Ni2CuSn (Amm2)

The starting structure is that of Ni3Sn (P6_3/mmc), with 1/3 of the Ni replaced by Cu in one ordered arrangement.

How was it computed?
Structure relaxed by PBEsol in the program VASP. Relaxed separately: the machine-learned potential PET-OMat-S.

Computing times, on virtual CPUs of a shared server
Method | k-points | One run
PBEsol (VASP) | 8×8×8 | 3.1 min on 2 CPUs
LAK (VASP) | 8×8×8 | 4.6 min on 8 CPUs
PET-OMat-S | n/a | under 1 s on 1 CPU
One run is the wall time to compute the 8-atom cell from scratch, at fixed geometry with those k-points, plus any analysis of its bands, orbitals and charges, which differs between methods.

The density of states is a broadened average over interpolated bands, and can be 20% or more from the value at the Fermi level itself. The properties listed below are for a state with no moment on Ni.

What does the calculation predict?
Property | PBEsol | PET-OMat-S
Formation energy (eV/atom) | −0.166 | −0.121
Volume per atom (Å³) | 12.83 | 13.33
Bulk modulus (GPa) | n/a | 148
Density of states at E_F (states/eV per atom) | 0.61 | n/a

It has no band gap in PBEsol, and the states at the Fermi level are mainly Ni d.

What is known of its stability?
At 0 K, PET-OMat-S finds no imaginary vibration in a supercell of 64 atoms.

Where are the atoms?
data_Ni2CuSn
_symmetry_space_group_name_H-M 'Amm2'
_symmetry_Int_Tables_number 38
_cell_length_a 4.231
_cell_length_b 5.269
_cell_length_c 9.206
_cell_angle_alpha 90
_cell_angle_beta 90
_cell_angle_gamma 90
loop_
_atom_site_label
_atom_site_fract_x
_atom_site_fract_y
_atom_site_fract_z
Ni1 0 0 0.8357
Ni2 0 0.2431 0.0778
Ni3 0.5 0 0.1649
Cu1 0.5 0.2679 0.4243
Sn1 0.5 0 0.6667
Sn2 0 0 0.3286